Relaxed structures: BaSrAg2P2

In BaSrAg2P2, every P atom was replaced by As or Sb. Each began in the structure of BaSrAg2P2, and the atoms and the lattice relaxed within its symmetry.

BaSrAg2As2 (P-3m1), relaxed in PBEsol (VASP):
{"group": "P-3m1", "cell": {"a": 4.529, "c": 8.565}, "sites": [["Ag", "2d", "1/3", "2/3", 0.2662], ["As", "2d", "1/3", "2/3", 0.7414], ["Ba", "1a", 0, 0, 0], ["Sr", "1b", 0, 0, 0.5]]}

BaSrAg2As2 (P-3m1), held on the lattice of BaSrAg2P2, relaxed in r2SCAN (VASP):
{"group": "P-3m1", "cell": {"a": 4.452, "c": 8.631}, "sites": [["Ag", "2d", "1/3", "2/3", 0.2659], ["As", "2d", "1/3", "2/3", 0.7401], ["Ba", "1a", 0, 0, 0], ["Sr", "1b", 0, 0, 0.5]]}

BaSrAg2As2 (P-3m1), held on the lattice of BaSrAg2P2, relaxed in PBEsol (VASP):
{"group": "P-3m1", "cell": {"a": 4.391, "c": 8.532}, "sites": [["Ag", "2d", "1/3", "2/3", 0.2652], ["As", "2d", "1/3", "2/3", 0.7408], ["Ba", "1a", 0, 0, 0], ["Sr", "1b", 0, 0, 0.5]]}
